Relaxed structures: RuFe2Ni

Films of RuFe2Ni with (110) faces were cut to different thicknesses. Each has the bulk's composition, and bare surfaces. The in-plane lattice was held at the bulk's, and all atoms relaxed.

RuFe2Ni (P4/mmm), spin-polarized, relaxed in PBEsol:
{"group": "P4/mmm", "cell": {"a": 2.981, "c": 5.199}, "sites": [["Fe", "2g", 0, 0, 0.2319], ["Ni", "1c", 0.5, 0.5, 0], ["Ru", "1d", 0.5, 0.5, 0.5]]}

The (110) surface of RuFe2Ni (P4/mmm), 4.2 Å film, spin-polarized, relaxed in PBEsol (doubtful: the cells may differ in a second way, such as a distortion that only some of them made, so their differences needn't come from the stated change):
8
Lattice="5.1999 0 0 0 4.216 0 0 0 15.1062" pbc="T T F"
Fe 1.272 2.108 6.338
Fe 3.928 2.108 6.338
Ni 0 0 6.713
Ru 2.6 0 6.694
Ni 0 2.108 8.393
Ru 2.6 2.108 8.413
Fe 1.272 0 8.768
Fe 3.928 0 8.768

The (110) surface of RuFe2Ni (P4/mmm), 6.3 Å film, spin-polarized, relaxed in PBEsol:
12
Lattice="5.1999 0 0 0 4.216 0 0 0 17.2125" pbc="T T F"
Fe 1.264 2.108 6.443
Fe 3.936 2.108 6.443
Ni 0 0 6.534
Ru 2.6 0 6.642
Fe 1.188 0 8.606
Fe 4.012 0 8.606
Ni 0 2.108 8.606
Ru 2.6 2.108 8.606
Ru 2.6 0 10.571
Ni 0 0 10.679
Fe 1.264 2.108 10.769
Fe 3.936 2.108 10.769
